Trigonal TiVSi2 from first principles

This crystal was built from TiTaSi2 (R-3m; itself made from TaC by substitution) by replacing Ta by V.

We optimised the atoms and lattice with plane-wave PBEsol in VASP, keeping the symmetry. For comparison we relaxed it with the machine-learned potential PET-MAD-S 1.6.

Computing times, on virtual CPUs of a shared server
Method | k-points | One run
PBEsol (VASP) | 13×13×13 | 1.7 min on 1 CPU
PET-MAD-S 1.6 | n/a | under 1 s on 1 CPU
One run is the wall time to compute the 4-atom cell from scratch, at fixed geometry with those k-points, plus any analysis of its bands, orbitals and charges, which differs between methods.

A machine-learned potential finds that this structure, once disturbed, distorts and gains at least 354 meV per atom. The plasma energy is the unscreened one, from the bands' slopes on the Fermi surface, which was sampled on a fine grid of its own, and not on the k-mesh. It is not the plasmon's energy, which is shifted by transitions between bands. Among metals that have been measured, Drude fits to optical data mostly come within 10% of such values for simple and noble metals. They are up to about 40% lower for transition metals and their compounds, and lower still for strongly correlated ones. The mean over directions is a root mean square, and can be far from the value in any one direction: here the values in the basal plane and along c differ by a factor of up to 1.5. The product ρλ of resistivity and mean free path follows from the Fermi surface alone, which was sampled on a fine grid of its own, and not on the k-mesh. It assumes one mean free path λ for all electrons, and gives neither ρ nor λ by itself. The smaller it is, the less resistivity a thin film's or wire's surfaces add. As a guide to real films it is rough: among metals that have been measured, fits to resistivity against thickness match it for some, and are larger for most, at times tenfold. The mean over directions is a harmonic one, and can be far from the value in any one direction: here the values in the basal plane and along c differ by a factor of up to 2.2.

The crystal is trigonal (R-3m). Its primitive cell in POSCAR format:
TiVSi2
1.0
-3.4473 0 0
1.7237 -2.9855 0
1.7237 0.9952 5.8288
Si Ti V
2 1 1
Direct
0.5081 0.754 0.2621
0.4919 0.246 0.7379
0 0 0
0 0.5 0.5

At 0 K, PBEsol finds no imaginary vibration at the zone centre.

Method | Formation energy (eV/atom) | Volume per atom (Å³) | Drude plasma energy (mean over directions), in eV | Resistivity times mean free path, ρλ (mean over directions), in 10⁻¹⁶ Ω m²
PBEsol | −0.272 | 15.00 | 3.22 | 14.8
PET-MAD-S 1.6 | −0.257 | 15.22 | n/a | n/a

It has no band gap in PBEsol, and the states at the Fermi level are mainly V d and Ti d.